Computed properties of TiTa2AlC2 (P3m1)

The starting structure is that of Ta3AlC2 (P6_3/mmc), with 1/3 of the Ta replaced by Ti in one ordered arrangement.

The geometry is from PBEsol (VASP, 520 eV cutoff) under symmetry constraints. Values from the machine-learned potential PET-MAD-S 1.6 follow a separate relaxation.

Computing times, on virtual CPUs of a shared server
Method | k-points | One run
PBEsol (VASP) | 13×13×2 | not given
r2SCAN (GPAW) | 13×13×2 | 11 min on 8 CPUs
PET-MAD-S 1.6 | n/a | under 1 s on 1 CPU
One run is the wall time to compute the 12-atom cell from scratch, at fixed geometry with those k-points, plus any analysis of its bands, orbitals and charges, which differs between methods.

The density of states is a broadened average over interpolated bands, and can be 20% or more from the value at the Fermi level itself. The formation energy's elemental references include diamond-cubic C. The k-mesh alone can make changes of about 3% in the density of states, so its trend here is hardly resolved.

Property | PBEsol | PET-MAD-S 1.6
Formation energy (eV/atom) | −0.726 | −0.779
Bulk modulus (GPa) | n/a | 149
Density of states within 0.4 eV of E_F (states/eV per atom) | 0.33 | n/a

At 0 K, PET-MAD-S 1.6 finds no imaginary vibration in a supercell of 48 atoms.

The crystal is trigonal (P3m1). Its primitive cell in POSCAR format:
TiTa2AlC2
1.0
3.0842 0 0
-1.5421 2.671 0
0 0 18.7098
C Al Ti Ta
4 2 2 4
Direct
0.6667 0.3333 0.4318
0.6667 0.3333 0.073
0.3333 0.6667 0.5665
0.3333 0.6667 0.9318
0 0 0.2489
0 0 0.7488
0.3333 0.6667 0.1315
0 0 0.4993
0.6667 0.3333 0.6303
0.3333 0.6667 0.3685
0.6667 0.3333 0.8678
0 0 0.0018